Relaxed structures: Ti2Pt2GeSi

In Ti2Pt2GeSi, one Si atom in 8 (site 3 of 4) was replaced by As or Sb. All runs used one cell of 48 atoms, in which the atoms and the lattice relaxed.

Ti2Pt2GeSi (Pm), relaxed in r2SCAN:
{"group": "Pm", "cell": {"a": 10.231, "b": 4.175, "c": 10.234, "beta": 109.45}, "sites": [["Ge", "1a", 0.8762, 0, 0.1263], ["Ge", "1b", 0.0031, 0.5, 0.5039], ["Ge", "1b", 0.2526, 0.5, 0.2526], ["Ge", "1b", 0.5013, 0.5, 0.0026], ["Pt", "1a", 0.133, 0, 0.6321], ["Pt", "1a", 0.3813, 0, 0.3819], ["Pt", "1a", 0.6259, 0, 0.1327], ["Pt", "1a", 0.8761, 0, 0.8719], ["Pt", "1b", 0.0024, 0.5, 0.2529], ["Pt", "1b", 0.2467, 0.5, 0.9982], ["Pt", "1b", 0.5041, 0.5, 0.75], ["Pt", "1b", 0.7491, 0.5, 0.503], ["Si", "1a", 0.1263, 0, 0.8767], ["Si", "1a", 0.3791, 0, 0.6286], ["Si", "1a", 0.6272, 0, 0.3789], ["Si", "1b", 0.7522, 0.5, 0.7517], ["Ti", "1a", 0.1288, 0, 0.379], ["Ti", "1a", 0.3752, 0, 0.1277], ["Ti", "1a", 0.6274, 0, 0.8775], ["Ti", "1a", 0.8777, 0, 0.6266], ["Ti", "1b", 0, 0.5, 0.0003], ["Ti", "1b", 0.2543, 0.5, 0.7532], ["Ti", "1b", 0.5032, 0.5, 0.5035], ["Ti", "1b", 0.7517, 0.5, 0.2542]]}

Ti2Pt2GeSi (Pm), relaxed in PBEsol:
{"group": "Pm", "cell": {"a": 10.184, "b": 4.156, "c": 10.187, "beta": 109.45}, "sites": [["Ge", "1a", 0.0031, 0, 0.5039], ["Ge", "1a", 0.2527, 0, 0.2526], ["Ge", "1a", 0.5013, 0, 0.0026], ["Ge", "1b", 0.8761, 0.5, 0.1262], ["Pt", "1a", 0.0024, 0, 0.2528], ["Pt", "1a", 0.2467, 0, 0.9983], ["Pt", "1a", 0.5041, 0, 0.75], ["Pt", "1a", 0.7492, 0, 0.503], ["Pt", "1b", 0.133, 0.5, 0.6321], ["Pt", "1b", 0.3813, 0.5, 0.3819], ["Pt", "1b", 0.6259, 0.5, 0.1326], ["Pt", "1b", 0.8761, 0.5, 0.8719], ["Si", "1a", 0.7523, 0, 0.7517], ["Si", "1b", 0.1263, 0.5, 0.8767], ["Si", "1b", 0.3792, 0.5, 0.6286], ["Si", "1b", 0.6273, 0.5, 0.379], ["Ti", "1a", 0.2543, 0, 0.7532], ["Ti", "1a", 0.5032, 0, 0.5035], ["Ti", "1a", 0.7517, 0, 0.2542], ["Ti", "1a", 0, 0, 0.0003], ["Ti", "1b", 0.1288, 0.5, 0.379], ["Ti", "1b", 0.3751, 0.5, 0.1276], ["Ti", "1b", 0.6274, 0.5, 0.8777], ["Ti", "1b", 0.8778, 0.5, 0.6265]]}

Ti2Pt2GeSi (Pm), relaxed in r2SCAN+D3(BJ)-ATM:
{"group": "Pm", "cell": {"a": 10.203, "b": 4.164, "c": 10.206, "beta": 109.45}, "sites": [["Ge", "1a", 0.0031, 0, 0.5039], ["Ge", "1a", 0.2526, 0, 0.2526], ["Ge", "1a", 0.5013, 0, 0.0026], ["Ge", "1b", 0.8761, 0.5, 0.1263], ["Pt", "1a", 0.0024, 0, 0.2529], ["Pt", "1a", 0.2467, 0, 0.9983], ["Pt", "1a", 0.5041, 0, 0.75], ["Pt", "1a", 0.7491, 0, 0.503], ["Pt", "1b", 0.133, 0.5, 0.6321], ["Pt", "1b", 0.3813, 0.5, 0.3819], ["Pt", "1b", 0.6259, 0.5, 0.1326], ["Pt", "1b", 0.8761, 0.5, 0.8719], ["Si", "1a", 0.7523, 0, 0.7517], ["Si", "1b", 0.1263, 0.5, 0.8767], ["Si", "1b", 0.3792, 0.5, 0.6286], ["Si", "1b", 0.6273, 0.5, 0.3789], ["Ti", "1a", 0, 0, 0.0003], ["Ti", "1a", 0.2543, 0, 0.7532], ["Ti", "1a", 0.5032, 0, 0.5035], ["Ti", "1a", 0.7517, 0, 0.2542], ["Ti", "1b", 0.1288, 0.5, 0.379], ["Ti", "1b", 0.3752, 0.5, 0.1277], ["Ti", "1b", 0.6274, 0.5, 0.8776], ["Ti", "1b", 0.8777, 0.5, 0.6265]]}

Ti2Pt2GeSi (Pm), relaxed in HSE06:
{"group": "Pm", "cell": {"a": 10.2, "b": 4.163, "c": 10.202, "beta": 109.46}, "sites": [["Ge", "1a", 0.003, 0, 0.5039], ["Ge", "1a", 0.2527, 0, 0.2527], ["Ge", "1a", 0.5014, 0, 0.0026], ["Ge", "1b", 0.8762, 0.5, 0.1264], ["Pt", "1a", 0.0024, 0, 0.2529], ["Pt", "1a", 0.247, 0, 0.9985], ["Pt", "1a", 0.504, 0, 0.7502], ["Pt", "1a", 0.7493, 0, 0.5031], ["Pt", "1b", 0.1326, 0.5, 0.6319], ["Pt", "1b", 0.3811, 0.5, 0.3817], ["Pt", "1b", 0.626, 0.5, 0.1323], ["Pt", "1b", 0.8761, 0.5, 0.8722], ["Si", "1a", 0.7522, 0, 0.7517], ["Si", "1b", 0.1264, 0.5, 0.8767], ["Si", "1b", 0.379, 0.5, 0.6285], ["Si", "1b", 0.6272, 0.5, 0.3789], ["Ti", "1a", 0.0002, 0, 0.0002], ["Ti", "1a", 0.2541, 0, 0.7531], ["Ti", "1a", 0.5033, 0, 0.5036], ["Ti", "1a", 0.7516, 0, 0.2542], ["Ti", "1b", 0.1288, 0.5, 0.3791], ["Ti", "1b", 0.3754, 0.5, 0.1277], ["Ti", "1b", 0.6273, 0.5, 0.8773], ["Ti", "1b", 0.8776, 0.5, 0.6268]]}

As substituting for Si (site 3 of 4) in Ti2Pt2GeSi (Pm), 1 in 8, relaxed in r2SCAN:
48
Lattice="0 -8.3609 0 10.2439 0 -0.0001 -3.4145 4.1804 9.6579" pbc="T T T"
Ge 5.124 -4.179 0.032
Ti 10.242 -4.182 0.002
Ge 5.124 -0.001 0.032
Ti 10.242 0.001 0.002
Ti 3.408 -6.271 1.232
Ge 8.542 -6.271 1.216
Ti 3.41 -2.09 1.231
Ge 8.549 -2.09 1.227
Pt 5.96 -6.271 1.282
Pt 5.965 -2.09 1.278
Pt -0.838 -4.185 2.443
Ge 1.722 -4.171 2.437
Pt -0.838 0.004 2.443
Ge 1.722 -0.009 2.437
Ti 6.833 -4.181 2.453
Ti 6.833 0.001 2.453
Ti 0.011 -6.271 3.641
Pt 2.623 -6.271 3.641
Si 5.143 -6.271 3.658
Ti 0.026 -2.09 3.661
Pt 2.61 -2.09 3.69
Si 5.14 -2.09 3.653
Ge -1.692 -4.172 4.862
Ti 3.451 -4.167 4.854
Pt 5.955 -4.178 4.855
Ge -1.692 -0.009 4.862
Ti 3.451 -0.013 4.854
Pt 5.955 -0.003 4.855
Pt -0.797 -2.09 6.112
Si 1.73 -2.09 6.061
Ti 6.85 -2.09 6.052
Pt -0.852 2.09 6.108
As 1.733 2.09 6.071
Ti 6.848 2.09 6.053
Ti 0.018 -4.167 7.285
Si 5.149 -4.181 7.26
Pt 2.618 -4.14 7.262
Ti 0.018 -0.013 7.285
Pt 2.618 -0.041 7.262
Si 5.149 0.001 7.26
Pt 6 -2.09 8.42
Pt 5.994 2.09 8.426
Si -1.706 -2.09 8.473
Ti 3.433 -2.09 8.476
Si -1.706 2.09 8.479
Ti 3.445 2.09 8.493
Pt -0.882 -4.18 9.639
Pt -0.882 0 9.639

As substituting for Si (site 3 of 4) in Ti2Pt2GeSi (Pm), 1 in 8, relaxed in PBEsol:
48
Lattice="0 -8.3224 0 10.1953 0 0.0008 -3.3975 4.1612 9.613" pbc="T T T"
Ge 5.099 -4.161 0.032
Ti 10.192 -4.162 0.004
Ge 5.099 -0.001 0.032
Ti 10.192 0.001 0.004
Ti 3.392 -6.242 1.225
Ge 8.502 -6.242 1.211
Ti 3.393 -2.081 1.225
Ge 8.509 -2.081 1.221
Pt 5.933 -6.242 1.276
Pt 5.937 -2.081 1.271
Pt -0.834 -4.165 2.432
Ge 1.715 -4.152 2.425
Ti 6.802 -4.162 2.442
Pt -0.834 0.004 2.432
Ge 1.715 -0.009 2.425
Ti 6.802 0.001 2.442
Ti 0.012 -6.242 3.626
Pt 2.608 -6.242 3.626
Si 5.119 -6.242 3.642
Ti 0.026 -2.081 3.644
Si 5.116 -2.081 3.638
Pt 2.597 -2.081 3.673
Ge -1.684 -4.153 4.84
Pt 5.927 -4.159 4.834
Ti 3.433 -4.149 4.832
Ge -1.684 -0.008 4.84
Ti 3.433 -0.012 4.832
Pt 5.927 -0.002 4.834
Si 1.724 -2.081 6.035
Ti 6.819 -2.081 6.024
As 1.727 2.081 6.043
Ti 6.816 2.081 6.025
Pt -0.792 -2.081 6.082
Pt -0.844 2.081 6.078
Si 5.125 -4.161 7.228
Pt 2.605 -4.124 7.229
Pt 2.605 -0.037 7.229
Si 5.125 0 7.228
Ti 0.02 -4.149 7.25
Ti 0.02 -0.012 7.25
Si -1.697 -2.081 8.433
Ti 3.417 -2.081 8.439
Pt 5.972 -2.081 8.383
Si -1.698 2.081 8.439
Pt 5.966 2.081 8.388
Ti 3.427 2.081 8.454
Pt -0.877 -4.161 9.594
Pt -0.877 0 9.594

As substituting for Si (site 3 of 4) in Ti2Pt2GeSi (Pm), 1 in 8, relaxed in HSE06:
48
Lattice="0 -8.3377 0 10.2115 0 -0.0036 -3.407 4.1689 9.6265" pbc="T T T"
Ti -0.001 -8.336 0.001
Ti -0.001 -4.17 0.001
Ge 5.108 -4.168 0.029
Ge 5.108 -0.001 0.029
Ti 3.397 -6.253 1.23
Ge 8.514 -6.253 1.209
Ti 3.4 -2.084 1.225
Ge 8.523 -2.084 1.221
Pt 5.941 -6.253 1.272
Pt 5.948 -2.084 1.267
Pt -0.836 -4.174 2.435
Ge 1.717 -4.16 2.428
Ti 6.81 -4.17 2.442
Pt -0.836 0.005 2.435
Ge 1.717 -0.009 2.428
Ti 6.81 0.001 2.442
Ti 0.01 -6.253 3.628
Pt 2.608 -6.253 3.634
Si 5.126 -6.253 3.645
Ti 0.025 -2.084 3.649
Si 5.124 -2.084 3.638
Pt 2.599 -2.084 3.675
Ge -1.689 -4.16 4.846
Ti 3.441 -4.154 4.836
Pt 5.937 -4.166 4.837
Ge -1.689 -0.008 4.846
Ti 3.441 -0.015 4.836
Pt 5.937 -0.003 4.837
Si 1.721 -2.084 6.039
Ti 6.824 -2.084 6.031
Ti 6.825 2.084 6.032
Pt -0.8 -2.084 6.09
Pt -0.845 2.084 6.085
As 1.726 2.084 6.05
Si 5.13 -4.169 7.234
Pt 2.603 -4.134 7.234
Pt 2.603 -0.035 7.234
Si 5.13 0 7.234
Ti 0.013 -4.154 7.262
Ti 0.013 -0.015 7.262
Si -1.705 -2.084 8.446
Ti 3.417 -2.084 8.441
Pt 5.974 -2.084 8.393
Pt 5.97 2.084 8.398
Si -1.704 2.084 8.452
Ti 3.433 2.084 8.462
Pt -0.88 -4.168 9.609
Pt -0.88 -0.001 9.609

Sb substituting for Si (site 3 of 4) in Ti2Pt2GeSi (Pm), 1 in 8, relaxed in r2SCAN:
48
Lattice="0 -8.3838 0 10.2723 0 -0.0025 -3.4262 4.1919 9.6818" pbc="T T T"
Ti 0.003 -4.189 0.004
Ge 5.142 -4.194 0.036
Ti 0.003 -0.003 0.004
Ge 5.142 0.002 0.036
Ti 3.434 -6.288 1.209
Ge 8.571 -6.288 1.218
Ti 3.416 -2.096 1.23
Ge 8.571 -2.096 1.234
Pt 5.987 -6.288 1.293
Pt 5.977 -2.096 1.288
Pt -0.844 -4.192 2.445
Ge 1.726 -4.183 2.434
Pt -0.844 0 2.445
Ge 1.726 -0.009 2.434
Ti 6.851 -4.191 2.462
Ti 6.851 -0.001 2.462
Ti -0.011 -6.288 3.62
Pt 2.649 -6.288 3.594
Si 5.157 -6.288 3.661
Ti 0.023 -2.096 3.667
Pt 2.61 -2.096 3.692
Si 5.154 -2.096 3.659
Ge -1.707 -4.183 4.87
Ti 3.471 -4.157 4.852
Pt 5.967 -4.184 4.866
Ge -1.707 -0.009 4.87
Ti 3.471 -0.035 4.852
Pt 5.967 -0.008 4.866
Pt -0.804 -2.096 6.12
Si 1.739 -2.096 6.083
Ti 6.869 -2.096 6.065
Pt -0.917 2.096 6.122
Sb 1.732 2.096 6.082
Ti 6.833 2.096 6.068
Ti -0.003 -4.158 7.309
Si 5.165 -4.186 7.283
Pt 2.644 -4.114 7.303
Pt 2.644 -0.078 7.303
Ti -0.003 -0.034 7.309
Si 5.165 -0.006 7.283
Pt 6.032 -2.096 8.444
Si -1.713 -2.096 8.495
Ti 3.466 -2.096 8.523
Si -1.72 2.096 8.498
Ti 3.47 2.096 8.546
Pt 6.009 2.096 8.453
Pt -0.886 -4.194 9.66
Pt -0.886 0.002 9.66

Sb substituting for Si (site 3 of 4) in Ti2Pt2GeSi (Pm), 1 in 8, relaxed in PBEsol:
48
Lattice="0 -8.3447 0 10.2231 0 -0.0013 -3.4087 4.1724 9.6366" pbc="T T T"
Ti 0.002 -4.169 0.004
Ge 5.117 -4.174 0.037
Ti 0.002 -0.003 0.004
Ge 5.117 0.002 0.037
Ti 3.417 -6.259 1.201
Ge 8.531 -6.259 1.213
Ti 3.399 -2.086 1.224
Ge 8.53 -2.086 1.228
Pt 5.959 -6.259 1.287
Pt 5.949 -2.086 1.281
Pt -0.839 -4.173 2.434
Ge 1.718 -4.163 2.422
Pt -0.839 0 2.434
Ge 1.718 -0.01 2.422
Ti 6.819 -4.171 2.451
Ti 6.819 -0.001 2.451
Ti -0.009 -6.259 3.606
Pt 2.635 -6.259 3.576
Si 5.134 -6.259 3.646
Ti 0.024 -2.086 3.65
Si 5.129 -2.086 3.643
Pt 2.597 -2.086 3.675
Ge -1.699 -4.163 4.848
Pt 5.939 -4.165 4.844
Ti 3.452 -4.14 4.83
Ge -1.699 -0.01 4.848
Ti 3.452 -0.032 4.83
Pt 5.939 -0.008 4.844
Ti 6.838 -2.086 6.037
Ti 6.8 2.086 6.04
Pt -0.799 -2.086 6.09
Si 1.731 -2.086 6.054
Pt -0.912 2.086 6.092
Sb 1.725 2.086 6.053
Si 5.142 -4.167 7.25
Si 5.142 -0.006 7.25
Ti 0 -4.141 7.274
Pt 2.632 -4.095 7.271
Pt 2.632 -0.077 7.271
Ti 0 -0.032 7.274
Pt 6.005 -2.086 8.407
Pt 5.98 2.086 8.415
Si -1.702 -2.086 8.455
Ti 3.451 -2.086 8.486
Si -1.712 2.086 8.46
Ti 3.452 2.086 8.505
Pt -0.88 -4.175 9.614
Pt -0.88 0.003 9.614

Sb substituting for Si (site 3 of 4) in Ti2Pt2GeSi (Pm), 1 in 8, relaxed in r2SCAN+D3(BJ)-ATM:
48
Lattice="0 -8.3605 0 10.2437 0 -0.0023 -3.4165 4.1802 9.655" pbc="T T T"
Ti 0.003 -4.177 0.004
Ge 5.128 -4.182 0.036
Ti 0.003 -0.003 0.004
Ge 5.128 0.002 0.036
Ti 3.424 -6.27 1.205
Ge 8.547 -6.27 1.215
Ti 3.406 -2.09 1.227
Ge 8.547 -2.09 1.23
Pt 5.971 -6.27 1.289
Pt 5.96 -2.09 1.284
Pt -0.841 -4.18 2.439
Ge 1.721 -4.171 2.427
Pt -0.841 0 2.439
Ge 1.721 -0.009 2.427
Ti 6.833 -4.179 2.455
Ti 6.833 -0.001 2.455
Ti -0.01 -6.27 3.611
Pt 2.641 -6.27 3.584
Si 5.139 -2.09 3.649
Si 5.143 -6.27 3.651
Ti 0.023 -2.09 3.657
Pt 2.602 -2.09 3.682
Ti 3.461 -4.146 4.838
Ti 3.461 -0.034 4.838
Ge -1.702 -4.171 4.857
Pt 5.951 -4.173 4.852
Ge -1.702 -0.009 4.857
Pt 5.951 -0.008 4.852
Ti 6.85 -2.09 6.048
Pt -0.802 -2.09 6.103
Si 1.734 -2.09 6.066
Pt -0.914 2.09 6.104
Sb 1.727 2.09 6.065
Ti 6.814 2.09 6.05
Si 5.151 -4.174 7.262
Ti -0.002 -4.147 7.289
Pt 2.637 -4.103 7.283
Pt 2.637 -0.077 7.283
Ti -0.002 -0.033 7.289
Si 5.151 -0.006 7.262
Pt 6.016 -2.09 8.421
Pt 5.992 2.09 8.429
Si -1.708 -2.09 8.471
Ti 3.457 -2.09 8.5
Si -1.715 2.09 8.475
Ti 3.46 2.09 8.522
Pt -0.883 -4.182 9.633
Pt -0.883 0.002 9.633

Sb substituting for Si (site 3 of 4) in Ti2Pt2GeSi (Pm), 1 in 8, relaxed in HSE06:
48
Lattice="0 -8.3604 0 10.2393 0 -0.0054 -3.4179 4.1802 9.6505" pbc="T T T"
Ti 0.004 -4.177 0.003
Ge 5.126 -4.182 0.033
Ti 0.004 -0.003 0.003
Ge 5.126 0.002 0.033
Ti 3.422 -6.27 1.207
Ge 8.542 -6.27 1.212
Ti 3.406 -2.09 1.224
Ge 8.544 -2.09 1.229
Pt 5.967 -6.27 1.284
Pt 5.96 -2.09 1.278
Pt -0.84 -4.181 2.437
Ge 1.721 -4.171 2.425
Pt -0.84 0.001 2.437
Ge 1.721 -0.009 2.425
Ti 6.828 -4.18 2.451
Ti 6.828 0 2.451
Ti -0.012 -6.27 3.607
Pt 2.634 -6.27 3.587
Si 5.139 -6.27 3.649
Si 5.137 -2.09 3.644
Ti 0.023 -2.09 3.656
Pt 2.599 -2.09 3.678
Pt 5.95 -4.172 4.847
Ti 3.461 -4.144 4.835
Ti 3.461 -0.036 4.835
Pt 5.95 -0.008 4.847
Ge -1.702 -4.171 4.854
Ge -1.702 -0.009 4.854
Ti 6.842 -2.09 6.045
Ti 6.811 2.09 6.047
Pt -0.808 -2.09 6.099
Si 1.729 -2.09 6.061
Pt -0.911 2.09 6.099
Sb 1.725 2.09 6.062
Si 5.147 -4.174 7.256
Ti -0.007 -4.146 7.286
Pt 2.63 -4.106 7.276
Pt 2.63 -0.074 7.276
Ti -0.007 -0.035 7.286
Si 5.147 -0.006 7.256
Pt 6.007 -2.09 8.418
Pt 5.984 2.09 8.425
Si -1.71 -2.09 8.469
Ti 3.45 -2.09 8.489
Si -1.717 2.09 8.471
Ti 3.458 2.09 8.515
Pt -0.883 -4.183 9.63
Pt -0.883 0.002 9.63
